Relaxed structures: ZrSn4S2Se8

One point defect at a time was put into ZrSn4S2Se8: Se-on-Sn antisite (site 1 of 4); Sn vacancy (site 3 of 4); Sn vacancy (site 4 of 4). The perfect cell has 45 atoms. Its lattice was held, and the atoms relaxed.

ZrSn4S2Se8 (P3m1), relaxed in r2SCAN+D3(BJ):
{"group": "P3m1", "cell": {"a": 3.789, "c": 30.807}, "sites": [["S", "1b", "1/3", "2/3", 0.0492], ["S", "1c", "2/3", "1/3", 0.5527], ["Se", "1b", "1/3", "2/3", 0.2497], ["Se", "1b", "1/3", "2/3", 0.4533], ["Se", "1b", "1/3", "2/3", 0.6484], ["Se", "1b", "1/3", "2/3", 0.8509], ["Se", "1c", "2/3", "1/3", 0.1468], ["Se", "1c", "2/3", "1/3", 0.3504], ["Se", "1c", "2/3", "1/3", 0.748], ["Se", "1c", "2/3", "1/3", 0.9517], ["Sn", "1a", 0, 0, 0.0029], ["Sn", "1a", 0, 0, 0.1982], ["Sn", "1a", 0, 0, 0.4019], ["Sn", "1a", 0, 0, 0.7994], ["Zr", "1a", 0, 0, 0.5967]]}

ZrSn4S2Se8 (P3m1), relaxed in rVV10:
{"group": "P3m1", "cell": {"a": 3.875, "c": 30.282}, "sites": [["S", "1b", "1/3", "2/3", 0.9482], ["S", "1c", "2/3", "1/3", 0.4478], ["Se", "1b", "1/3", "2/3", 0.1457], ["Se", "1b", "1/3", "2/3", 0.3503], ["Se", "1b", "1/3", "2/3", 0.5458], ["Se", "1b", "1/3", "2/3", 0.7486], ["Se", "1c", "2/3", "1/3", 0.0499], ["Se", "1c", "2/3", "1/3", 0.2531], ["Se", "1c", "2/3", "1/3", 0.6532], ["Se", "1c", "2/3", "1/3", 0.856], ["Sn", "1a", 0, 0, 0.1995], ["Sn", "1a", 0, 0, 0.5995], ["Sn", "1a", 0, 0, 0.8024], ["Sn", "1a", 0, 0, 0.9964], ["Zr", "1a", 0, 0, 0.4035]]}

A neutral Se-on-Sn antisite (site 1 of 4) in ZrSn4S2Se8 (P3m1), 45-atom cell, relaxed in r2SCAN+D3(BJ):
{"group": "P31m", "cell": {"a": 6.563, "c": 30.807}, "sites": [["S", "3c", 0, 0.3333, 0.4471], ["S", "3c", 0, 0.6582, 0.9512], ["Se", "1a", 0, 0, 0.0022], ["Se", "3c", 0, 0.323, 0.0486], ["Se", "3c", 0, 0.332, 0.2516], ["Se", "3c", 0, 0.3327, 0.8536], ["Se", "3c", 0, 0.3333, 0.6497], ["Se", "3c", 0, 0.6647, 0.1487], ["Se", "3c", 0, 0.6662, 0.7507], ["Se", "3c", 0, 0.6666, 0.3513], ["Se", "3c", 0, 0.6666, 0.5468], ["Sn", "1a", 0, 0, 0.1998], ["Sn", "1a", 0, 0, 0.5983], ["Sn", "1a", 0, 0, 0.8021], ["Sn", "2b", "1/3", "2/3", 0.2005], ["Sn", "2b", "1/3", "2/3", 0.5983], ["Sn", "2b", "1/3", "2/3", 0.8023], ["Sn", "2b", "1/3", "2/3", 0.9943], ["Zr", "1a", 0, 0, 0.4031], ["Zr", "2b", "1/3", "2/3", 0.4031]]}

A neutral Se-on-Sn antisite (site 1 of 4) in ZrSn4S2Se8 (P3m1), 45-atom cell, relaxed in rVV10:
{"group": "P31m", "cell": {"a": 6.712, "c": 30.282}, "sites": [["S", "3c", 0, 0.3331, 0.4473], ["S", "3c", 0, 0.6586, 0.9489], ["Se", "1a", 0, 0, 0.0026], ["Se", "3c", 0, 0.324, 0.0507], ["Se", "3c", 0, 0.3304, 0.2525], ["Se", "3c", 0, 0.3319, 0.8564], ["Se", "3c", 0, 0.3332, 0.6533], ["Se", "3c", 0, 0.6625, 0.145], ["Se", "3c", 0, 0.6656, 0.7489], ["Se", "3c", 0, 0.6663, 0.3499], ["Se", "3c", 0, 0.6665, 0.5459], ["Sn", "1a", 0, 0, 0.1978], ["Sn", "1a", 0, 0, 0.5995], ["Sn", "1a", 0, 0, 0.8024], ["Sn", "2b", "1/3", "2/3", 0.1995], ["Sn", "2b", "1/3", "2/3", 0.5996], ["Sn", "2b", "1/3", "2/3", 0.803], ["Sn", "2b", "1/3", "2/3", 0.9938], ["Zr", "1a", 0, 0, 0.403], ["Zr", "2b", "1/3", "2/3", 0.4032]]}

A neutral Sn vacancy (site 3 of 4) in ZrSn4S2Se8 (P3m1), 45-atom cell, relaxed in r2SCAN+D3(BJ) (doubtful: the cell's symmetry or starting geometry may have kept it from a lower structure):
{"group": "P31m", "cell": {"a": 6.563, "c": 30.807}, "sites": [["S", "3c", 0, 0.3334, 0.4586], ["S", "3c", 0, 0.6668, 0.9422], ["Se", "3c", 0, 0.3334, 0.2546], ["Se", "3c", 0, 0.3334, 0.0402], ["Se", "3c", 0, 0.3401, 0.8365], ["Se", "3c", 0, 0.3644, 0.6665], ["Se", "3c", 0, 0.6232, 0.7247], ["Se", "3c", 0, 0.6667, 0.1513], ["Se", "3c", 0, 0.6668, 0.3625], ["Se", "3c", 0, 0.6993, 0.5675], ["Sn", "1a", 0, 0, 0.2031], ["Sn", "1a", 0, 0, 0.7894], ["Sn", "1a", 0, 0, 0.9889], ["Sn", "2b", "1/3", "2/3", 0.2031], ["Sn", "2b", "1/3", "2/3", 0.6056], ["Sn", "2b", "1/3", "2/3", 0.7832], ["Sn", "2b", "1/3", "2/3", 0.9889], ["Zr", "1a", 0, 0, 0.4147], ["Zr", "2b", "1/3", "2/3", 0.4145]]}

A neutral Sn vacancy (site 3 of 4) in ZrSn4S2Se8 (P3m1), 45-atom cell, relaxed in rVV10:
{"group": "P31m", "cell": {"a": 6.712, "c": 30.282}, "sites": [["S", "3c", 0, 0.3333, 0.4571], ["S", "3c", 0, 0.6673, 0.9415], ["Se", "3c", 0, 0.3334, 0.2553], ["Se", "3c", 0, 0.3336, 0.0439], ["Se", "3c", 0, 0.3413, 0.8436], ["Se", "3c", 0, 0.3653, 0.6665], ["Se", "3c", 0, 0.6273, 0.7257], ["Se", "3c", 0, 0.6667, 0.3593], ["Se", "3c", 0, 0.6668, 0.1474], ["Se", "3c", 0, 0.7049, 0.5635], ["Sn", "1a", 0, 0, 0.2015], ["Sn", "1a", 0, 0, 0.7954], ["Sn", "1a", 0, 0, 0.9903], ["Sn", "2b", "1/3", "2/3", 0.2015], ["Sn", "2b", "1/3", "2/3", 0.6024], ["Sn", "2b", "1/3", "2/3", 0.7878], ["Sn", "2b", "1/3", "2/3", 0.9903], ["Zr", "1a", 0, 0, 0.4128], ["Zr", "2b", "1/3", "2/3", 0.4127]]}

A neutral Sn vacancy (site 4 of 4) in ZrSn4S2Se8 (P3m1), 45-atom cell, relaxed in r2SCAN+D3(BJ) (doubtful: the cell's symmetry or starting geometry may have kept it from a lower structure):
{"group": "P31m", "cell": {"a": 6.563, "c": 30.807}, "sites": [["S", "3c", 0, 0.3332, 0.4556], ["S", "3c", 0, 0.667, 0.9386], ["Se", "3c", 0, 0.3002, 0.8323], ["Se", "3c", 0, 0.3333, 0.2507], ["Se", "3c", 0, 0.3336, 0.0365], ["Se", "3c", 0, 0.3765, 0.6753], ["Se", "3c", 0, 0.6355, 0.7335], ["Se", "3c", 0, 0.6601, 0.5635], ["Se", "3c", 0, 0.6666, 0.3594], ["Se", "3c", 0, 0.6667, 0.1474], ["Sn", "1a", 0, 0, 0.199], ["Sn", "1a", 0, 0, 0.6106], ["Sn", "1a", 0, 0, 0.9851], ["Sn", "2b", "1/3", "2/3", 0.199], ["Sn", "2b", "1/3", "2/3", 0.6169], ["Sn", "2b", "1/3", "2/3", 0.7945], ["Sn", "2b", "1/3", "2/3", 0.9849], ["Zr", "1a", 0, 0, 0.4112], ["Zr", "2b", "1/3", "2/3", 0.4112]]}

A neutral Sn vacancy (site 4 of 4) in ZrSn4S2Se8 (P3m1), 45-atom cell, relaxed in rVV10:
{"group": "P31m", "cell": {"a": 6.712, "c": 30.282}, "sites": [["S", "3c", 0, 0.3332, 0.4542], ["S", "3c", 0, 0.6677, 0.9374], ["Se", "3c", 0, 0.2943, 0.8391], ["Se", "3c", 0, 0.3334, 0.2517], ["Se", "3c", 0, 0.3341, 0.0397], ["Se", "3c", 0, 0.3714, 0.6766], ["Se", "3c", 0, 0.634, 0.7361], ["Se", "3c", 0, 0.659, 0.5588], ["Se", "3c", 0, 0.6666, 0.3563], ["Se", "3c", 0, 0.6667, 0.1438], ["Sn", "1a", 0, 0, 0.1977], ["Sn", "1a", 0, 0, 0.6069], ["Sn", "1a", 0, 0, 0.9862], ["Sn", "2b", "1/3", "2/3", 0.1977], ["Sn", "2b", "1/3", "2/3", 0.6148], ["Sn", "2b", "1/3", "2/3", 0.8003], ["Sn", "2b", "1/3", "2/3", 0.9857], ["Zr", "1a", 0, 0, 0.4095], ["Zr", "2b", "1/3", "2/3", 0.4095]]}
